Computed properties of CaIrGaAl (C2/m)

The starting structure is a calculated one from the Open Quantum Materials Database.

The geometry is from r2SCAN (our DFT code, 500 eV cutoff) under symmetry constraints. Single-point runs followed with the hybrid HSE06 (our DFT code). Values from PBEsol (our DFT code) and the machine-learned potential PET-OMAD-S follow a separate relaxation.

Computing times, on virtual CPUs of a shared AMD EPYC server
Method | k-points | One run
r2SCAN (our DFT code) | 10×10×6 | 2.7 min on 1 CPU
r2SCAN (VASP) | 10×10×6 | not given
PBEsol (our DFT code) | 10×10×6 | 1.7 min on 1 CPU
OFR2 (VASP) | 10×10×6 | not given
HSE06 (our DFT code) | 10×10×6 | 1.8 min on 12 CPUs
PET-OMAD-S | n/a | under 1 s on 1 CPU
One run is the wall time to compute the 8-atom cell from scratch, at fixed geometry with those k-points, plus any analysis of its bands, orbitals and charges, which differs between methods.

HSE06 tends to make a metal's bands too wide and its moments too large, so a GGA is often nearer to measurement. The density of states is a broadened average over interpolated bands, and can be 20% or more from the value at the Fermi level itself.

Property | r2SCAN | HSE06 | PBEsol | PET-OMAD-S
Formation energy (eV/atom) | −0.724 | n/a | −0.637 | −0.633
Volume per atom (Å³) | 19.70 | n/a | 19.11 | 19.12
Bulk modulus (GPa) | n/a | n/a | 63 | 58
Density of states at E_F (states/eV per atom) | 0.45 | 0.38 | 0.49 | n/a
Shear modulus (GPa) | n/a | n/a | 37 | 28
Debye temperature from elasticity (K) | n/a | n/a | 281 | 244
Highest phonon at Γ (cm⁻¹) | n/a | n/a | 325 | 323

It has no band gap in r2SCAN. It has none in HSE06 either.

At 0 K, PBEsol finds no imaginary vibration at the zone centre.

data_CaIrGaAl
_symmetry_space_group_name_H-M 'C2/m'
_symmetry_Int_Tables_number 12
_cell_length_a 10.598
_cell_length_b 4.16
_cell_length_c 7.151
_cell_angle_alpha 90
_cell_angle_beta 90.67
_cell_angle_gamma 90
loop_
_atom_site_label
_atom_site_fract_x
_atom_site_fract_y
_atom_site_fract_z
Al1 0.3263 0 0.0606
Ca1 0.0592 0 0.256
Ga1 0.3399 0 0.4444
Ir1 0.2156 0 0.7493